Computed properties of Pd3Sn4 (R-3m)

The starting structure is a calculated one from the Alexandria database (agm002234767).

How was it computed?
r2SCAN: meta-GGA DFT (VASP), gave the structure
PBEsol: plane-wave DFT (VASP), relaxed for itself
PET-MAD-S 1.6: machine-learned potential, relaxed for itself
vdW-DF2: plane-wave DFT (VASP), relaxed for itself

Computing times, on virtual CPUs of a shared Intel Xeon server
Method | k-points | One run
r2SCAN (VASP) | 10×10×10 | not given
r2SCAN (GPAW) | 10×10×10 | 33 min on 8 CPUs
PBEsol (VASP) | 10×10×10 | not given
vdW-DF2 (VASP) | 10×10×10 | not given
SCAN (VASP) | 10×10×10 | not given
HSE06 (VASP) | 8×8×8 | not given
PET-MAD-S 1.6 | n/a | under 1 s on 1 CPU
One run is the wall time to compute the 7-atom cell from scratch, at fixed geometry with those k-points, plus any analysis of its bands, orbitals and charges, which differs between methods. HSE06 (VASP) takes its exact exchange from every second k-point along each axis.

vdW-DF2 is the second nonlocal van der Waals functional, made for molecules. The density of states is a broadened average over interpolated bands, and can be 20% or more from the value at the Fermi level itself.

Where are the atoms?
data_Pd3Sn4
_symmetry_space_group_name_H-M 'R-3m'
_symmetry_Int_Tables_number 166
_cell_length_a 4.277
_cell_length_b 4.277
_cell_length_c 28.102
_cell_angle_alpha 90
_cell_angle_beta 90
_cell_angle_gamma 120
loop_
_atom_site_label
_atom_site_fract_x
_atom_site_fract_y
_atom_site_fract_z
Pd1 0 0 0
Pd2 0 0 0.0975
Sn1 0 0 0.199
Sn2 0 0 0.3796

What does the calculation predict?
Method | Formation energy (eV/atom) | Volume per atom (Å³) | Bulk modulus (GPa) | Density of states at E_F (states/eV per atom)
r2SCAN | −0.415 | 21.20 | n/a | 0.34
PBEsol | −0.485 | 20.77 | n/a | 0.35
PET-MAD-S 1.6 | −0.403 | 21.20 | 94 | n/a
vdW-DF2 | −0.298 | 24.61 | n/a | 0.48

It has no band gap in r2SCAN, and the states at the Fermi level are mainly Pd d and Sn p. It has none in HSE06 either.

What is known of its stability?
At 0 K, PET-MAD-S 1.6 finds no imaginary vibration in a supercell of 28 atoms.